Relaxed structures: Ta2Nb2VN5

Biaxial strain was applied to Ta2Nb2VN5 in the (0001) plane. Positive strain is tensile. Indices refer to the conventional cell of the ordered crystal (P-6m2). The atoms and the rest of the lattice relaxed, so that the only stress is the imposed one.

Ta2Nb2VN5 (P-6m2), -3% biaxial strain in the (0001) plane, relaxed in r2SCAN (VASP):
{"group": "P-6m2", "cell": {"a": 2.828, "c": 14.327}, "sites": [["N", "1d", "1/3", "2/3", 0.5], ["N", "2h", "1/3", "2/3", 0.0911], ["N", "2h", "1/3", "2/3", 0.2952], ["Nb", "2i", "2/3", "1/3", 0.3979], ["Ta", "2i", "2/3", "1/3", 0.1933], ["V", "1e", "2/3", "1/3", 0]]}

Ta2Nb2VN5 (P-6m2), -3% biaxial strain in the (0001) plane, relaxed in PBEsol (VASP):
{"group": "P-6m2", "cell": {"a": 2.811, "c": 14.251}, "sites": [["N", "1d", "1/3", "2/3", 0.5], ["N", "2h", "1/3", "2/3", 0.0908], ["N", "2h", "1/3", "2/3", 0.2954], ["Nb", "2i", "2/3", "1/3", 0.398], ["Ta", "2i", "2/3", "1/3", 0.1933], ["V", "1e", "2/3", "1/3", 0]]}

Ta2Nb2VN5 (P-6m2), -1.5% biaxial strain in the (0001) plane, relaxed in r2SCAN (VASP):
{"group": "P-6m2", "cell": {"a": 2.872, "c": 14.245}, "sites": [["N", "1d", "1/3", "2/3", 0.5], ["N", "2h", "1/3", "2/3", 0.0917], ["N", "2h", "1/3", "2/3", 0.2953], ["Nb", "2i", "2/3", "1/3", 0.398], ["Ta", "2i", "2/3", "1/3", 0.1935], ["V", "1e", "2/3", "1/3", 0]]}

Ta2Nb2VN5 (P-6m2), -1.5% biaxial strain in the (0001) plane, relaxed in PBEsol (VASP):
{"group": "P-6m2", "cell": {"a": 2.854, "c": 14.164}, "sites": [["N", "1d", "1/3", "2/3", 0.5], ["N", "2h", "1/3", "2/3", 0.0914], ["N", "2h", "1/3", "2/3", 0.2956], ["Nb", "2i", "2/3", "1/3", 0.398], ["Ta", "2i", "2/3", "1/3", 0.1935], ["V", "1e", "2/3", "1/3", 0]]}

Ta2Nb2VN5 (P-6m2), +1.5% biaxial strain in the (0001) plane, relaxed in r2SCAN (VASP):
{"group": "P-6m2", "cell": {"a": 2.959, "c": 14.102}, "sites": [["N", "1d", "1/3", "2/3", 0.5], ["N", "2h", "1/3", "2/3", 0.093], ["N", "2h", "1/3", "2/3", 0.2955], ["Nb", "2i", "2/3", "1/3", 0.3981], ["Ta", "2i", "2/3", "1/3", 0.1937], ["V", "1e", "2/3", "1/3", 0]]}

Ta2Nb2VN5 (P-6m2), +1.5% biaxial strain in the (0001) plane, relaxed in PBEsol (VASP):
{"group": "P-6m2", "cell": {"a": 2.941, "c": 14.01}, "sites": [["N", "1d", "1/3", "2/3", 0.5], ["N", "2h", "1/3", "2/3", 0.0928], ["N", "2h", "1/3", "2/3", 0.2958], ["Nb", "2i", "2/3", "1/3", 0.3982], ["Ta", "2i", "2/3", "1/3", 0.1937], ["V", "1e", "2/3", "1/3", 0]]}

Ta2Nb2VN5 (P-6m2), +3% biaxial strain in the (0001) plane, relaxed in r2SCAN (VASP):
{"group": "P-6m2", "cell": {"a": 3.003, "c": 14.04}, "sites": [["N", "1d", "1/3", "2/3", 0.5], ["N", "2h", "1/3", "2/3", 0.0937], ["N", "2h", "1/3", "2/3", 0.2956], ["Nb", "2i", "2/3", "1/3", 0.3981], ["Ta", "2i", "2/3", "1/3", 0.1938], ["V", "1e", "2/3", "1/3", 0]]}

Ta2Nb2VN5 (P-6m2), +3% biaxial strain in the (0001) plane, relaxed in PBEsol (VASP):
{"group": "P-6m2", "cell": {"a": 2.985, "c": 13.944}, "sites": [["N", "1d", "1/3", "2/3", 0.5], ["N", "2h", "1/3", "2/3", 0.0935], ["N", "2h", "1/3", "2/3", 0.2959], ["Nb", "2i", "2/3", "1/3", 0.3982], ["Ta", "2i", "2/3", "1/3", 0.1938], ["V", "1e", "2/3", "1/3", 0]]}

Ta2Nb2VN5 (P-6m2), +3% biaxial strain in the (0001) plane, other dimensions held, relaxed in r2SCAN (VASP):
{"group": "P-6m2", "cell": {"a": 3.003, "c": 14.17}, "sites": [["N", "1d", "1/3", "2/3", 0.5], ["N", "2h", "1/3", "2/3", 0.0938], ["N", "2h", "1/3", "2/3", 0.2955], ["Nb", "2i", "2/3", "1/3", 0.3981], ["Ta", "2i", "2/3", "1/3", 0.1938], ["V", "1e", "2/3", "1/3", 0]]}

Ta2Nb2VN5 (P-6m2), +3% biaxial strain in the (0001) plane, other dimensions held, relaxed in PBEsol (VASP):
{"group": "P-6m2", "cell": {"a": 2.985, "c": 14.083}, "sites": [["N", "1d", "1/3", "2/3", 0.5], ["N", "2h", "1/3", "2/3", 0.0935], ["N", "2h", "1/3", "2/3", 0.2958], ["Nb", "2i", "2/3", "1/3", 0.3982], ["Ta", "2i", "2/3", "1/3", 0.1939], ["V", "1e", "2/3", "1/3", 0]]}
